Relaxed structures: BaO

A uniaxial stress strained BaO along [1-100]. Positive strain is tensile. The atoms and the rest of the lattice relaxed, so that the only stress is the imposed one.

BaO (P63/mmc), relaxed in vdW-DF (SIESTA):
{"group": "P6_3/mmc", "cell": {"a": 3.861, "c": 6.739}, "sites": [["Ba", "2c", "1/3", "2/3", 0.25], ["O", "2a", 0, 0, 0]]}

BaO (P63/mmc), -0.8% uniaxial strain along [1-100], relaxed in PBEsol (VASP):
{"group": "Cmcm", "cell": {"a": 3.763, "b": 6.436, "c": 6.543}, "sites": [["Ba", "4c", 0, 0.3333, 0.75], ["O", "4a", 0, 0, 0]]}

BaO (P63/mmc), -0.8% uniaxial strain along [1-100], relaxed in vdW-DF (SIESTA):
{"group": "Cmcm", "cell": {"a": 3.877, "b": 6.634, "c": 6.744}, "sites": [["Ba", "4c", 0, 0.3332, 0.75], ["O", "4a", 0, 0, 0]]}

BaO (P63/mmc), -1.6% uniaxial strain along [1-100], relaxed in PBEsol (VASP):
{"group": "Cmcm", "cell": {"a": 3.781, "b": 6.384, "c": 6.547}, "sites": [["Ba", "4c", 0, 0.3334, 0.75], ["O", "4a", 0, 0, 0]]}

BaO (P63/mmc), -1.6% uniaxial strain along [1-100], relaxed in vdW-DF (SIESTA):
{"group": "Cmcm", "cell": {"a": 3.894, "b": 6.581, "c": 6.748}, "sites": [["Ba", "4c", 0, 0.3332, 0.75], ["O", "4a", 0, 0, 0]]}

BaO (P63/mmc), -2.4% uniaxial strain along [1-100], relaxed in PBEsol (VASP):
{"group": "Cmcm", "cell": {"a": 3.799, "b": 6.332, "c": 6.551}, "sites": [["Ba", "4c", 0, 0.3336, 0.75], ["O", "4a", 0, 0, 0]]}

BaO (P63/mmc), -2.4% uniaxial strain along [1-100], relaxed in vdW-DF (SIESTA):
{"group": "Cmcm", "cell": {"a": 3.911, "b": 6.527, "c": 6.752}, "sites": [["Ba", "4c", 0, 0.3333, 0.75], ["O", "4a", 0, 0, 0]]}

BaO (P63/mmc), -2.4% uniaxial strain along [1-100], other dimensions held, relaxed in PBEsol (VASP):
{"group": "Cmcm", "cell": {"a": 3.746, "b": 6.332, "c": 6.538}, "sites": [["Ba", "4c", 0, 0.3336, 0.75], ["O", "4a", 0, 0, 0]]}

BaO (P63/mmc), -2.4% uniaxial strain along [1-100], other dimensions held, relaxed in vdW-DF (SIESTA):
{"group": "Cmcm", "cell": {"a": 3.861, "b": 6.527, "c": 6.739}, "sites": [["Ba", "4c", 0, 0.3336, 0.75], ["O", "4a", 0, 0, 0]]}
